Computed properties of Mo6C2AsP (Amm2)

This crystal was modelled from V3CAs (Cmcm) by replacing V by Mo, then replacing 50% of the As by P in an ordered pattern.

r2SCAN: meta-GGA DFT (our DFT code), gave the structure
HSE06: hybrid DFT (our DFT code), relaxed for itself
PBEsol: plane-wave DFT (our DFT code), relaxed for itself
PET-OMat-S: machine-learned potential, relaxed for itself

Computing times, on virtual CPUs of a shared AMD EPYC server
Method | k-points | One run
r2SCAN (our DFT code) | 10×10×4 | 2.2 min on 1 CPU
r2SCAN (VASP) | 10×10×4 | not given
PBEsol (our DFT code) | 10×10×4 | 78 s on 1 CPU
r2SCAN+D3(BJ)-ATM (our DFT code) | 10×10×4 | 96 s on 1 CPU
TM (VASP) | 10×10×4 | not given
HSE06 (our DFT code) | 10×10×4 | 1.7 min on 8 CPUs
HISS (our DFT code) | 10×10×4 | 2.2 min on 8 CPUs
PET-OMat-S | n/a | under 1 s on 1 CPU
One run is the wall time to compute the 10-atom cell from scratch, at fixed geometry with those k-points, plus any analysis of its bands, orbitals and charges, which differs between methods.

A machine-learned potential finds that this structure, once disturbed, distorts and gains at least 15 meV per atom. The formation energy's elemental references include diamond-cubic C and orthorhombic P. HSE06 tends to make a metal's bands too wide and its moments too large, so a GGA is often nearer to measurement. The density of states is a broadened average over interpolated bands, and can be 20% or more from the value at the Fermi level itself. The k-mesh alone can make changes of about 3% in the density of states, so its trend here is hardly resolved.

The crystal is orthorhombic, Amm2 (No. 38), with a = 7.858 Å, b = 3.159 Å, c = 10.642 Å. Its sites are C 4c (0.259, 0, 0.9970); Mo 2b (1/2, 0, 0.0741), 2a (0, 0, 0.9516), 4c (0.314, 0, 0.3653), 4c (0.195, 0, 0.6226); P 2b (1/2, 0, 0.7442); As 2a (0, 0, 0.2605).

Property | Method and value
Formation energy (eV/atom) | r2SCAN gives −0.182, HSE06 gives −0.167, PBEsol gives −0.238, PET-OMat-S gives −0.194
Volume per atom (Å³) | r2SCAN gives 13.21, HSE06 gives 12.93, PBEsol gives 12.97, PET-OMat-S gives 13.35
Density of states within 0.4 eV of E_F (states/eV per atom) | r2SCAN gives 0.68, HSE06 gives 0.53, PBEsol gives 0.70

It has no band gap in r2SCAN, and the states at the Fermi level are mainly Mo d. It has none in HSE06 or HISS either.

At 0 K, PBEsol finds it unstable, with imaginary vibration at the zone centre (down to 84i cm⁻¹).